Relaxed structures: Cr4S3Se3

A uniaxial stress strained Cr4S3Se3 along [0001]. Positive strain is tensile. The atoms and the rest of the lattice relaxed, so that the only stress is the imposed one.

Cr4S3Se3 (R3), -0.8% uniaxial strain along [0001], spin-polarized, relaxed in r2SCAN (VASP):
{"group": "R3", "cell": {"a": 6.123, "c": 17.103}, "sites": [["Cr", "3a", 0, 0, 0.0056], ["Cr", "3a", 0, 0, 0.3307], ["Cr", "3a", 0, 0, 0.495], ["Cr", "3a", 0, 0, 0.6759], ["S", "9b", 0.0154, 0.3444, 0.0795], ["Se", "9b", 0.0023, 0.6601, 0.2515]]}

Cr4S3Se3 (R3), -0.8% uniaxial strain along [0001], spin-polarized, relaxed in PBEsol (VASP):
{"group": "R3", "cell": {"a": 5.96, "c": 16.541}, "sites": [["Cr", "3a", 0, 0, 0.0059], ["Cr", "3a", 0, 0, 0.3363], ["Cr", "3a", 0, 0, 0.4936], ["Cr", "3a", 0, 0, 0.6732], ["S", "9b", 0.0004, 0.3288, 0.4154], ["Se", "9b", 0.0015, 0.6641, 0.5816]]}

Cr4S3Se3 (R3), +0.8% uniaxial strain along [0001], spin-polarized, relaxed in r2SCAN (VASP):
{"group": "R3", "cell": {"a": 6.101, "c": 17.378}, "sites": [["Cr", "3a", 0, 0, 0.0054], ["Cr", "3a", 0, 0, 0.331], ["Cr", "3a", 0, 0, 0.4947], ["Cr", "3a", 0, 0, 0.6758], ["S", "9b", 0.0159, 0.3447, 0.079], ["Se", "9b", 0.0034, 0.6603, 0.252]]}

Cr4S3Se3 (R3), +0.8% uniaxial strain along [0001], spin-polarized, relaxed in PBEsol (VASP):
{"group": "R3", "cell": {"a": 5.933, "c": 16.808}, "sites": [["Cr", "3a", 0, 0, 0.0057], ["Cr", "3a", 0, 0, 0.3363], ["Cr", "3a", 0, 0, 0.4931], ["Cr", "3a", 0, 0, 0.6733], ["S", "9b", 0.0001, 0.3282, 0.415], ["Se", "9b", 0.0013, 0.6652, 0.5822]]}

Cr4S3Se3 (R3), +1.6% uniaxial strain along [0001], spin-polarized, relaxed in r2SCAN (VASP):
{"group": "R3", "cell": {"a": 6.09, "c": 17.516}, "sites": [["Cr", "3a", 0, 0, 0.0053], ["Cr", "3a", 0, 0, 0.331], ["Cr", "3a", 0, 0, 0.4946], ["Cr", "3a", 0, 0, 0.6757], ["S", "9b", 0.0161, 0.3449, 0.0788], ["Se", "9b", 0.0039, 0.6604, 0.2523]]}

Cr4S3Se3 (R3), +1.6% uniaxial strain along [0001], spin-polarized, relaxed in PBEsol (VASP):
{"group": "R3", "cell": {"a": 5.921, "c": 16.941}, "sites": [["Cr", "3a", 0, 0, 0.3266], ["Cr", "3a", 0, 0, 0.5071], ["Cr", "3a", 0, 0, 0.6638], ["Cr", "3a", 0, 0, 0.9945], ["S", "9b", 0.0001, 0.328, 0.5852], ["Se", "9b", 0.0019, 0.6674, 0.7508]]}

Cr4S3Se3 (R3), +1.6% uniaxial strain along [0001], other dimensions held, spin-polarized, relaxed in r2SCAN (VASP):
{"group": "R3", "cell": {"a": 6.112, "c": 17.516}, "sites": [["Cr", "3a", 0, 0, 0.0053], ["Cr", "3a", 0, 0, 0.3308], ["Cr", "3a", 0, 0, 0.4945], ["Cr", "3a", 0, 0, 0.6759], ["S", "9b", 0.017, 0.3455, 0.0786], ["Se", "9b", 0.0045, 0.6601, 0.2526]]}

Cr4S3Se3 (R3), +1.6% uniaxial strain along [0001], other dimensions held, spin-polarized, relaxed in PBEsol (VASP):
{"group": "R3", "cell": {"a": 5.946, "c": 16.941}, "sites": [["Cr", "3a", 0, 0, 0.0056], ["Cr", "3a", 0, 0, 0.336], ["Cr", "3a", 0, 0, 0.4928], ["Cr", "3a", 0, 0, 0.6737], ["S", "9b", 0.0065, 0.3393, 0.0812], ["Se", "9b", 0.0015, 0.667, 0.5828]]}
